Relaxed structures: Ca3UO6

In Ca3UO6, one Ca atom in 12 was replaced by Sc, Cu or Cd. All runs used one cell of 40 atoms, in which the atoms and the lattice relaxed.

Ca3UO6 (R-3), relaxed in PBEsol:
{"group": "R-3", "cell": {"a": 9.567, "c": 11.344}, "sites": [["Ca", "18f", 0.0386, 0.2672, 0.2111], ["O", "18f", 0.0263, 0.1814, 0.886], ["O", "18f", 0.0302, 0.2001, 0.4057], ["U", "3a", 0, 0, 0], ["U", "3b", 0, 0, 0.5]]}

Ca3UO6 (R-3), relaxed in r2SCAN:
{"group": "R-3", "cell": {"a": 9.624, "c": 11.394}, "sites": [["Ca", "18f", 0.0385, 0.2673, 0.2109], ["O", "18f", 0.0261, 0.181, 0.8862], ["O", "18f", 0.0296, 0.1994, 0.4057], ["U", "3a", 0, 0, 0], ["U", "3b", 0, 0, 0.5]]}

Ca3UO6 (R-3), relaxed in HISS:
{"group": "R-3", "cell": {"a": 9.587, "c": 11.368}, "sites": [["Ca", "18f", 0.0381, 0.2673, 0.2113], ["O", "18f", 0.0259, 0.1798, 0.8879], ["O", "18f", 0.0306, 0.1974, 0.4059], ["U", "3a", 0, 0, 0], ["U", "3b", 0, 0, 0.5]]}

Sc substituting for Ca in Ca3UO6 (R-3), 1 in 12, spin-polarized, relaxed in PBEsol:
40
Lattice="4.7581 -2.7607 7.5253 -4.7675 -2.7496 7.5353 0.0143 -5.4885 -7.5224" pbc="T T T"
O -0.669 -3.88 -2.963
O -1.114 -7.082 -2.865
O 1.771 -5.778 -2.933
U -0.014 -5.532 -1.88
O 0.56 -7.25 -0.805
O -1.776 -5.246 -0.822
O 1.107 -4.122 -0.816
O 3.156 -8.028 1.27
O -3.765 -6.961 1.324
O 0.603 -1.503 1.307
Ca 0.899 -7.687 1.395
Ca -2.357 -5.178 1.388
Ca 1.458 -3.617 1.37
Ca -2.399 -8.555 2.394
Ca 3.864 -6.044 2.378
Ca -1.468 -1.884 2.389
O -1.007 -6.77 2.522
O 1.614 -5.688 2.51
O -0.611 -3.992 2.475
U -0.006 -5.456 3.795
Ca 1.458 -9.12 5.14
O 0.614 -6.967 5.069
Ca -3.838 -4.958 5.15
Ca 2.424 -2.447 5.128
O -1.573 -5.121 5.188
O 0.885 -4.114 5.172
O -0.576 -9.505 6.229
Ca -1.45 -7.383 6.15
Ca 2.374 -5.814 6.151
O 3.815 -4.04 6.195
Sc -0.898 -3.29 6.15
O -2.997 -2.97 6.301
U -4.736 -2.754 7.537
O -0.693 -3.842 8.137
O -1.086 -6.94 8.335
O 1.787 -5.751 8.337
U -0.001 -5.504 9.363
O -1.765 -5.246 10.442
O 1.055 -4.062 10.438
O 0.682 -7.144 10.484

Sc substituting for Ca in Ca3UO6 (R-3), 1 in 12, spin-polarized, relaxed in r2SCAN:
40
Lattice="4.7881 -2.7748 7.5603 -4.7928 -2.7637 7.5673 0.0119 -5.5222 -7.5579" pbc="T T T"
O -0.679 -3.907 -2.978
O -1.119 -7.131 -2.876
O 1.777 -5.807 -2.95
U -0.015 -5.564 -1.888
O 0.571 -7.286 -0.811
O -1.784 -5.283 -0.827
O 1.107 -4.142 -0.821
O 3.185 -8.08 1.265
O -3.795 -7.008 1.311
O 0.607 -1.501 1.299
Ca 0.901 -7.729 1.402
Ca -2.366 -5.206 1.394
Ca 1.469 -3.642 1.375
Ca -2.399 -8.605 2.399
Ca 3.883 -6.072 2.39
Ca -1.478 -1.905 2.404
O -1.015 -6.809 2.525
O 1.627 -5.723 2.513
O -0.61 -4.014 2.478
U -0.004 -5.488 3.808
O 0.616 -7.008 5.094
Ca 1.471 -9.164 5.161
O -1.579 -5.142 5.219
Ca -3.853 -4.991 5.17
O 0.892 -4.137 5.207
Ca 2.427 -2.458 5.153
Ca -1.458 -7.418 6.173
Ca 2.384 -5.848 6.175
O 3.847 -4.055 6.236
Sc -0.892 -3.313 6.177
O -0.578 -9.57 6.268
O -3.029 -2.98 6.339
U -4.762 -2.768 7.569
O -0.702 -3.86 8.172
O -1.08 -6.977 8.369
O 1.797 -5.774 8.374
U 0.003 -5.535 9.405
O 0.694 -7.183 10.53
O -1.77 -5.279 10.488
O 1.059 -4.084 10.486

Cu substituting for Ca in Ca3UO6 (R-3), 1 in 12, spin-polarized, relaxed in PBEsol (doubtful: the result may have an error that comes from the set-up or the analysis):
40
Lattice="4.8026 -2.8021 7.5554 -4.7641 -2.7601 7.5464 0.0172 -5.4695 -7.517" pbc="T T T"
O -1.112 -6.581 -3.167
O 1.794 -5.744 -2.913
O -0.579 -3.762 -2.86
U -0.005 -5.54 -1.883
O 0.565 -7.435 -0.916
O -1.773 -5.261 -0.825
O 1.114 -4.273 -0.706
O 3.155 -8.021 1.265
O 0.586 -1.515 1.267
Ca 0.879 -7.698 1.361
O -3.799 -6.936 1.388
Ca -2.371 -5.189 1.385
Ca 1.462 -3.623 1.437
Ca -1.491 -1.878 2.295
Ca -2.428 -8.571 2.394
Ca 3.887 -6.092 2.497
O 1.59 -5.732 2.534
O -0.633 -4.011 2.543
O -1.023 -6.771 2.559
U -0.008 -5.486 3.833
O 0.647 -6.991 5.062
O 1.092 -4.216 5.062
Ca 2.471 -2.436 5.144
Ca 1.506 -9.148 5.162
Ca -3.773 -4.884 5.217
O -1.461 -5.165 5.365
Ca -1.423 -7.406 6.225
Ca 2.46 -5.861 6.157
O 3.824 -4.056 6.233
O -0.573 -9.477 6.255
Cu -0.345 -3.712 6.333
O -3.215 -2.892 6.297
U 0.038 -10.986 7.573
O -0.687 -3.926 8.248
O 1.787 -5.816 8.346
O -1.074 -6.993 8.43
U 0.015 -5.55 9.416
O 1.073 -4.105 10.438
O -1.757 -5.265 10.478
O 0.723 -7.147 10.558

Cu substituting for Ca in Ca3UO6 (R-3), 1 in 12, spin-polarized, relaxed in r2SCAN (doubtful: the result may have an error that comes from the set-up or the analysis):
40
Lattice="4.8264 -2.8184 7.5917 -4.7861 -2.7754 7.5819 0.0171 -5.5021 -7.5533" pbc="T T T"
O -1.109 -6.632 -3.172
O 1.798 -5.778 -2.926
O -0.586 -3.791 -2.881
U -0.007 -5.572 -1.895
O 0.558 -7.48 -0.914
O -1.779 -5.292 -0.831
O 1.112 -4.298 -0.716
O 3.179 -8.072 1.265
O 0.592 -1.524 1.271
Ca 0.887 -7.745 1.369
O -3.815 -6.98 1.389
Ca -2.383 -5.218 1.391
Ca 1.472 -3.643 1.44
Ca -1.495 -1.891 2.307
Ca -2.433 -8.624 2.403
Ca 3.908 -6.125 2.503
O 1.599 -5.763 2.544
O -1.025 -6.807 2.577
O -0.632 -4.038 2.557
U -0.005 -5.517 3.848
O 0.651 -7.027 5.079
O 1.081 -4.243 5.092
Ca 1.514 -9.199 5.187
Ca -3.786 -4.918 5.241
Ca 2.476 -2.456 5.173
O -1.46 -5.187 5.394
Ca -1.427 -7.449 6.25
Ca 2.473 -5.892 6.184
O -0.573 -9.536 6.287
O 3.849 -4.078 6.264
O -3.224 -2.909 6.332
Cu -0.379 -3.706 6.359
U 0.046 -11.053 7.607
O -0.693 -3.951 8.295
O 1.794 -5.84 8.384
O -1.068 -7.027 8.467
U 0.018 -5.581 9.464
O -1.758 -5.305 10.531
O 1.075 -4.131 10.49
O 0.737 -7.185 10.605

Cu substituting for Ca in Ca3UO6 (R-3), 1 in 12, spin-polarized, relaxed in HISS (doubtful: the result may have an error that comes from the set-up or the analysis):
40
Lattice="4.8062 -2.8359 7.5801 -4.757 -2.7781 7.57 0.0253 -5.4788 -7.5257" pbc="T T T"
O -1.084 -6.576 -3.148
O 1.774 -5.774 -2.905
O -0.552 -3.769 -2.855
U -0.004 -5.561 -1.881
O 0.534 -7.476 -0.91
O -1.755 -5.273 -0.83
O 1.09 -4.384 -0.676
O 3.196 -8.077 1.256
O 0.59 -1.525 1.254
Ca 0.899 -7.731 1.358
O -3.788 -6.972 1.388
Ca -2.363 -5.21 1.391
Ca 1.476 -3.64 1.454
Ca -1.472 -1.898 2.308
Ca -2.405 -8.614 2.419
Ca 3.902 -6.123 2.523
O -1.004 -6.789 2.601
O 1.599 -5.761 2.553
O -0.611 -4.049 2.598
U 0.01 -5.524 3.847
O 0.647 -7.016 5.05
O 1.075 -4.273 5.076
Ca 1.505 -9.183 5.196
Ca -3.758 -4.887 5.211
Ca 2.455 -2.47 5.167
O -1.447 -5.187 5.381
Ca -1.414 -7.451 6.248
Ca 2.481 -5.892 6.18
O -0.558 -9.531 6.312
O 3.839 -4.072 6.27
Cu -0.402 -3.703 6.343
O -3.222 -2.894 6.35
U 0.062 -11.047 7.613
O -0.653 -3.981 8.288
O 1.788 -5.854 8.382
O -1.037 -6.991 8.458
U 0.035 -5.587 9.453
O -1.715 -5.307 10.517
O 1.08 -4.176 10.473
O 0.735 -7.176 10.584

Cd substituting for Ca in Ca3UO6 (R-3), 1 in 12, relaxed in PBEsol:
40
Lattice="4.7856 -2.7761 7.5726 -4.7666 -2.7772 7.5602 -0.0105 -5.502 -7.5478" pbc="T T T"
O -1.105 -6.859 -3.021
O 1.772 -5.762 -2.935
O -0.667 -3.847 -2.942
U -0.01 -5.524 -1.881
O 0.68 -7.192 -0.807
O -1.783 -5.274 -0.819
O 1.084 -4.135 -0.791
U -4.756 -8.273 0.011
O 3.168 -8.055 1.298
O -3.784 -6.998 1.319
O 0.619 -1.501 1.286
Ca 0.894 -7.733 1.396
Ca -2.363 -5.208 1.394
Ca 1.456 -3.633 1.406
Ca -2.407 -8.602 2.415
Ca 3.863 -6.076 2.428
Ca -1.469 -1.895 2.365
O -0.994 -6.802 2.511
O 1.6 -5.735 2.522
O -0.62 -4.019 2.507
U -0.009 -5.511 3.811
O 0.619 -7.022 5.085
O -1.628 -5.355 5.1
O 1.014 -4.236 5.113
Ca 1.478 -9.155 5.176
Ca -3.856 -4.984 5.173
Ca 2.42 -2.45 5.185
Ca -1.455 -7.435 6.196
Ca 2.38 -5.849 6.19
Cd -0.892 -3.332 6.197
O -0.585 -9.554 6.286
O 3.813 -4.052 6.283
O -3.108 -2.982 6.268
O -1.094 -6.966 8.403
O 1.778 -5.798 8.392
O -0.676 -3.891 8.368
U 0.004 -5.548 9.454
O 0.677 -7.194 10.54
O -1.762 -5.293 10.528
O 1.094 -4.129 10.513

Cd substituting for Ca in Ca3UO6 (R-3), 1 in 12, relaxed in r2SCAN:
40
Lattice="4.8123 -2.7895 7.6023 -4.7956 -2.7902 7.5916 -0.0089 -5.5361 -7.5811" pbc="T T T"
O -1.104 -6.914 -3.021
O 1.777 -5.793 -2.951
O -0.673 -3.878 -2.957
U -0.009 -5.556 -1.891
O 0.681 -7.229 -0.813
O -1.787 -5.308 -0.823
O 1.086 -4.158 -0.799
U -4.786 -8.321 0.009
O 3.189 -8.104 1.3
O -3.809 -7.04 1.317
O 0.622 -1.506 1.29
Ca 0.902 -7.777 1.401
Ca -2.38 -5.236 1.4
Ca 1.466 -3.65 1.409
Ca -2.418 -8.65 2.419
Ca 3.885 -6.108 2.431
Ca -1.476 -1.907 2.379
O -0.998 -6.837 2.522
O 1.608 -5.764 2.531
O -0.623 -4.044 2.517
U -0.007 -5.542 3.824
O 0.622 -7.058 5.101
O -1.629 -5.375 5.119
O 1.011 -4.26 5.13
Ca 1.486 -9.206 5.197
Ca -3.876 -5.012 5.194
Ca 2.428 -2.464 5.205
Ca -1.464 -7.476 6.216
Ca 2.394 -5.88 6.212
Cd -0.903 -3.346 6.222
O -0.592 -9.61 6.311
O 3.836 -4.072 6.309
O -3.133 -2.998 6.296
O -1.094 -6.998 8.434
O 1.783 -5.82 8.425
O -0.682 -3.913 8.4
U 0.004 -5.574 9.49
O 0.683 -7.226 10.579
O -1.768 -5.325 10.569
O 1.094 -4.151 10.557

Cd substituting for Ca in Ca3UO6 (R-3), 1 in 12, relaxed in HISS:
40
Lattice="4.7911 -2.7932 7.5965 -4.7639 -2.7872 7.5815 -0.0084 -5.513 -7.5644" pbc="T T T"
O -1.084 -6.803 -3.042
O 1.757 -5.783 -2.93
O -0.644 -3.855 -2.939
U -0.01 -5.534 -1.888
O 0.626 -7.224 -0.824
O -1.761 -5.279 -0.827
O 1.073 -4.195 -0.785
U -4.748 -8.292 0.013
O 3.185 -8.088 1.286
O -3.786 -7.031 1.3
O 0.621 -1.494 1.259
Ca 0.903 -7.755 1.392
Ca -2.362 -5.223 1.393
Ca 1.459 -3.642 1.414
Ca -2.396 -8.628 2.435
Ca 3.865 -6.104 2.448
Ca -1.464 -1.902 2.368
O -0.985 -6.81 2.543
O 1.593 -5.749 2.546
O -0.613 -4.043 2.546
U -0.002 -5.533 3.823
O 0.621 -7.037 5.072
O -1.599 -5.364 5.114
O 1.004 -4.27 5.107
Ca 1.487 -9.182 5.194
Ca -3.84 -4.989 5.179
Ca 2.409 -2.468 5.205
Ca -1.443 -7.465 6.217
Ca 2.391 -5.868 6.209
O -0.572 -9.599 6.338
O 3.833 -4.055 6.327
Cd -0.898 -3.378 6.263
O -3.103 -2.984 6.296
O -1.072 -6.959 8.432
O 1.758 -5.821 8.421
O -0.659 -3.929 8.409
U 0.012 -5.574 9.489
O 1.089 -4.184 10.546
O 0.677 -7.207 10.566
O -1.729 -5.319 10.562
